Relaxed structures: YC2

In YC2, one C atom in 16 was replaced by B, P or Ge. All runs used one cell of 24 atoms, in which the atoms and the lattice relaxed.

B substituting for C in YC2 (I4/mmm), 1 in 16, relaxed in r2SCAN:
{"group": "I4mm", "cell": {"a": 7.37, "c": 12.44}, "sites": [["B", "2a", 0, 0, 0.8142], ["C", "2a", 0, 0, 0.2077], ["C", "2a", 0, 0, 0.3111], ["C", "2a", 0, 0, 0.7019], ["C", "4b", 0, 0.5, 0.1943], ["C", "4b", 0, 0.5, 0.2981], ["C", "8c", 0.2488, 0.2488, 0.0492], ["C", "8c", 0.2493, 0.2493, 0.9453], ["Y", "2a", 0, 0, 0.0147], ["Y", "2a", 0, 0, 0.5073], ["Y", "4b", 0, 0.5, 0.496], ["Y", "8c", 0.2477, 0.2477, 0.7472]]}

B substituting for C in YC2 (I4/mmm), 1 in 16, relaxed in PBEsol:
{"group": "I4mm", "cell": {"a": 7.259, "c": 12.371}, "sites": [["B", "2a", 0, 0, 0.8182], ["C", "2a", 0, 0, 0.2098], ["C", "2a", 0, 0, 0.3145], ["C", "2a", 0, 0, 0.7046], ["C", "4b", 0, 0.5, 0.1928], ["C", "4b", 0, 0.5, 0.2978], ["C", "8c", 0.2482, 0.2482, 0.9435], ["C", "8c", 0.2488, 0.2488, 0.0487], ["Y", "2a", 0, 0, 0.0188], ["Y", "2a", 0, 0, 0.5094], ["Y", "4b", 0, 0.5, 0.4952], ["Y", "8c", 0.2481, 0.2481, 0.746]]}

B substituting for C in YC2 (I4/mmm), 1 in 16, relaxed in r2SCAN+SOC:
{"group": "I4mm", "cell": {"a": 7.371, "c": 12.439}, "sites": [["B", "2a", 0, 0, 0.8142], ["C", "2a", 0, 0, 0.2077], ["C", "2a", 0, 0, 0.3111], ["C", "2a", 0, 0, 0.7019], ["C", "4b", 0, 0.5, 0.1942], ["C", "4b", 0, 0.5, 0.298], ["C", "8c", 0.2488, 0.2488, 0.0492], ["C", "8c", 0.2493, 0.2493, 0.9453], ["Y", "2a", 0, 0, 0.0146], ["Y", "2a", 0, 0, 0.5073], ["Y", "4b", 0, 0.5, 0.4959], ["Y", "8c", 0.2477, 0.2477, 0.7472]]}

B substituting for C in YC2 (I4/mmm), 1 in 16, relaxed in HSE06:
{"group": "I4mm", "cell": {"a": 7.354, "c": 12.398}, "sites": [["B", "2a", 0, 0, 0.8147], ["C", "2a", 0, 0, 0.2083], ["C", "2a", 0, 0, 0.3116], ["C", "2a", 0, 0, 0.7022], ["C", "4b", 0, 0.5, 0.1942], ["C", "4b", 0, 0.5, 0.298], ["C", "8c", 0.2489, 0.2489, 0.0489], ["C", "8c", 0.2491, 0.2491, 0.9451], ["Y", "2a", 0, 0, 0.0152], ["Y", "2a", 0, 0, 0.5082], ["Y", "4b", 0, 0.5, 0.496], ["Y", "8c", 0.2474, 0.2474, 0.7469]]}

B substituting for C in YC2 (I4/mmm), 1 in 16, relaxed in HISS:
{"group": "I4mm", "cell": {"a": 7.357, "c": 12.378}, "sites": [["B", "2a", 0, 0, 0.8134], ["C", "2a", 0, 0, 0.208], ["C", "2a", 0, 0, 0.3105], ["C", "2a", 0, 0, 0.7017], ["C", "4b", 0, 0.5, 0.1947], ["C", "4b", 0, 0.5, 0.2977], ["C", "8c", 0.2489, 0.2489, 0.0489], ["C", "8c", 0.2495, 0.2495, 0.9458], ["Y", "2a", 0, 0, 0.0138], ["Y", "2a", 0, 0, 0.5078], ["Y", "4b", 0, 0.5, 0.4961], ["Y", "8c", 0.2471, 0.2471, 0.7472]]}

P substituting for C in YC2 (I4/mmm), 1 in 16, relaxed in r2SCAN:
{"group": "I4mm", "cell": {"a": 7.398, "c": 12.595}, "sites": [["C", "2a", 0, 0, 0.2144], ["C", "2a", 0, 0, 0.3161], ["C", "2a", 0, 0, 0.6909], ["C", "4b", 0, 0.5, 0.1925], ["C", "4b", 0, 0.5, 0.2953], ["C", "8c", 0.246, 0.246, 0.0475], ["C", "8c", 0.247, 0.247, 0.4452], ["P", "2a", 0, 0, 0.8257], ["Y", "2a", 0, 0, 0.0291], ["Y", "2a", 0, 0, 0.5101], ["Y", "4b", 0, 0.5, 0.4941], ["Y", "8c", 0.2486, 0.2486, 0.7448]]}

P substituting for C in YC2 (I4/mmm), 1 in 16, relaxed in PBEsol:
{"group": "I4mm", "cell": {"a": 7.278, "c": 12.519}, "sites": [["C", "2a", 0, 0, 0.2169], ["C", "2a", 0, 0, 0.3202], ["C", "2a", 0, 0, 0.6946], ["C", "4b", 0, 0.5, 0.1907], ["C", "4b", 0, 0.5, 0.2949], ["C", "8c", 0.2467, 0.2467, 0.0471], ["C", "8c", 0.2491, 0.2491, 0.4432], ["P", "2a", 0, 0, 0.8298], ["Y", "2a", 0, 0, 0.0333], ["Y", "2a", 0, 0, 0.5119], ["Y", "4b", 0, 0.5, 0.4929], ["Y", "8c", 0.2497, 0.2497, 0.7437]]}

P substituting for C in YC2 (I4/mmm), 1 in 16, relaxed in r2SCAN+SOC:
{"group": "I4mm", "cell": {"a": 7.397, "c": 12.594}, "sites": [["C", "2a", 0, 0, 0.2143], ["C", "2a", 0, 0, 0.316], ["C", "2a", 0, 0, 0.6908], ["C", "4b", 0, 0.5, 0.1926], ["C", "4b", 0, 0.5, 0.2955], ["C", "8c", 0.246, 0.246, 0.0475], ["C", "8c", 0.247, 0.247, 0.4452], ["P", "2a", 0, 0, 0.8257], ["Y", "2a", 0, 0, 0.029], ["Y", "2a", 0, 0, 0.51], ["Y", "4b", 0, 0.5, 0.4943], ["Y", "8c", 0.2485, 0.2485, 0.7447]]}

P substituting for C in YC2 (I4/mmm), 1 in 16, relaxed in HSE06:
{"group": "I4mm", "cell": {"a": 7.381, "c": 12.55}, "sites": [["C", "2a", 0, 0, 0.2161], ["C", "2a", 0, 0, 0.3175], ["C", "2a", 0, 0, 0.6919], ["C", "4b", 0, 0.5, 0.1922], ["C", "4b", 0, 0.5, 0.2951], ["C", "8c", 0.2459, 0.2459, 0.0469], ["C", "8c", 0.2469, 0.2469, 0.4446], ["P", "2a", 0, 0, 0.8274], ["Y", "2a", 0, 0, 0.0298], ["Y", "2a", 0, 0, 0.5125], ["Y", "4b", 0, 0.5, 0.494], ["Y", "8c", 0.2469, 0.2469, 0.7441]]}

P substituting for C in YC2 (I4/mmm), 1 in 16, relaxed in HISS:
{"group": "I4mm", "cell": {"a": 7.388, "c": 12.528}, "sites": [["C", "2a", 0, 0, 0.2155], ["C", "2a", 0, 0, 0.316], ["C", "2a", 0, 0, 0.6911], ["C", "4b", 0, 0.5, 0.193], ["C", "4b", 0, 0.5, 0.295], ["C", "8c", 0.2457, 0.2457, 0.0467], ["C", "8c", 0.246, 0.246, 0.4453], ["P", "2a", 0, 0, 0.8264], ["Y", "2a", 0, 0, 0.0279], ["Y", "2a", 0, 0, 0.5125], ["Y", "4b", 0, 0.5, 0.4944], ["Y", "8c", 0.2457, 0.2457, 0.7444]]}

Ge substituting for C in YC2 (I4/mmm), 1 in 16, relaxed in r2SCAN:
{"group": "I4mm", "cell": {"a": 7.377, "c": 12.7}, "sites": [["C", "2a", 0, 0, 0.2246], ["C", "2a", 0, 0, 0.3262], ["C", "2a", 0, 0, 0.6997], ["C", "4b", 0, 0.5, 0.1896], ["C", "4b", 0, 0.5, 0.2917], ["C", "8c", 0.2454, 0.2454, 0.9415], ["C", "8c", 0.2463, 0.2463, 0.0438], ["Ge", "2a", 0, 0, 0.8419], ["Y", "2a", 0, 0, 0.045], ["Y", "2a", 0, 0, 0.5153], ["Y", "4b", 0, 0.5, 0.4903], ["Y", "8c", 0.2491, 0.2491, 0.2407]]}

Ge substituting for C in YC2 (I4/mmm), 1 in 16, relaxed in PBEsol:
{"group": "I4mm", "cell": {"a": 7.253, "c": 12.634}, "sites": [["C", "2a", 0, 0, 0.2278], ["C", "2a", 0, 0, 0.3307], ["C", "2a", 0, 0, 0.7046], ["C", "4b", 0, 0.5, 0.1887], ["C", "4b", 0, 0.5, 0.2919], ["C", "8c", 0.2399, 0.2399, 0.9388], ["C", "8c", 0.2463, 0.2463, 0.0424], ["Ge", "2a", 0, 0, 0.848], ["Y", "2a", 0, 0, 0.0499], ["Y", "2a", 0, 0, 0.5183], ["Y", "4b", 0, 0.5, 0.4903], ["Y", "8c", 0.2493, 0.2493, 0.2385]]}

Ge substituting for C in YC2 (I4/mmm), 1 in 16, relaxed in r2SCAN+SOC:
{"group": "I4mm", "cell": {"a": 7.378, "c": 12.698}, "sites": [["C", "2a", 0, 0, 0.2245], ["C", "2a", 0, 0, 0.3262], ["C", "2a", 0, 0, 0.6997], ["C", "4b", 0, 0.5, 0.1897], ["C", "4b", 0, 0.5, 0.2918], ["C", "8c", 0.2454, 0.2454, 0.9415], ["C", "8c", 0.2463, 0.2463, 0.0438], ["Ge", "2a", 0, 0, 0.8418], ["Y", "2a", 0, 0, 0.045], ["Y", "2a", 0, 0, 0.5153], ["Y", "4b", 0, 0.5, 0.4904], ["Y", "8c", 0.2491, 0.2491, 0.2407]]}

Ge substituting for C in YC2 (I4/mmm), 1 in 16, relaxed in HSE06:
{"group": "I4mm", "cell": {"a": 7.355, "c": 12.662}, "sites": [["C", "2a", 0, 0, 0.2267], ["C", "2a", 0, 0, 0.3282], ["C", "2a", 0, 0, 0.7017], ["C", "4b", 0, 0.5, 0.1891], ["C", "4b", 0, 0.5, 0.2911], ["C", "8c", 0.2441, 0.2441, 0.9408], ["C", "8c", 0.2463, 0.2463, 0.043], ["Ge", "2a", 0, 0, 0.8442], ["Y", "2a", 0, 0, 0.047], ["Y", "2a", 0, 0, 0.5178], ["Y", "4b", 0, 0.5, 0.4898], ["Y", "8c", 0.2498, 0.2498, 0.2398]]}

Ge substituting for C in YC2 (I4/mmm), 1 in 16, relaxed in HISS:
{"group": "I4mm", "cell": {"a": 7.365, "c": 12.635}, "sites": [["C", "2a", 0, 0, 0.2259], ["C", "2a", 0, 0, 0.3265], ["C", "2a", 0, 0, 0.7003], ["C", "4b", 0, 0.5, 0.1895], ["C", "4b", 0, 0.5, 0.2908], ["C", "8c", 0.246, 0.246, 0.9419], ["C", "8c", 0.2463, 0.2463, 0.0433], ["Ge", "2a", 0, 0, 0.8421], ["Y", "2a", 0, 0, 0.0449], ["Y", "2a", 0, 0, 0.5175], ["Y", "4b", 0, 0.5, 0.4897], ["Y", "8c", 0.2496, 0.2496, 0.7405]]}
